Relaxed structures: GaAlP2

In GaAlP2 at 20 GPa, every P atom was replaced by N, As or Sb. Each began in the structure of GaAlP2, and the atoms and the lattice relaxed at 20 GPa within its symmetry.

GaAlP2 (P3m1), at 20 GPa, relaxed in LDA (VASP):
{"group": "P3m1", "cell": {"a": 3.617, "c": 5.994}, "sites": [["Al", "1b", "1/3", "2/3", 0.0012], ["Ga", "1c", "2/3", "1/3", 0.5015], ["P", "1b", "1/3", "2/3", 0.3749], ["P", "1c", "2/3", "1/3", 0.8723]]}

GaAlN2 (P3m1), at 20 GPa, relaxed in LDA (VASP):
{"group": "P3m1", "cell": {"a": 3.042, "c": 4.92}, "sites": [["Al", "1b", "1/3", "2/3", 0.9966], ["Ga", "1c", "2/3", "1/3", 0.4996], ["N", "1b", "1/3", "2/3", 0.3697], ["N", "1c", "2/3", "1/3", 0.8841]]}

GaAlAs2 (P3m1), at 20 GPa, relaxed in LDA (VASP):
{"group": "P3m1", "cell": {"a": 3.73, "c": 6.183}, "sites": [["Al", "1b", "1/3", "2/3", 0.0008], ["As", "1b", "1/3", "2/3", 0.374], ["As", "1c", "2/3", "1/3", 0.8731], ["Ga", "1c", "2/3", "1/3", 0.5021]]}

GaAlSb2 (P3m1), at 20 GPa, relaxed in LDA (VASP):
{"group": "P3m1", "cell": {"a": 3.979, "c": 6.63}, "sites": [["Al", "1b", "1/3", "2/3", 0.0024], ["Ga", "1c", "2/3", "1/3", 0.5019], ["Sb", "1b", "1/3", "2/3", 0.3751], ["Sb", "1c", "2/3", "1/3", 0.8706]]}
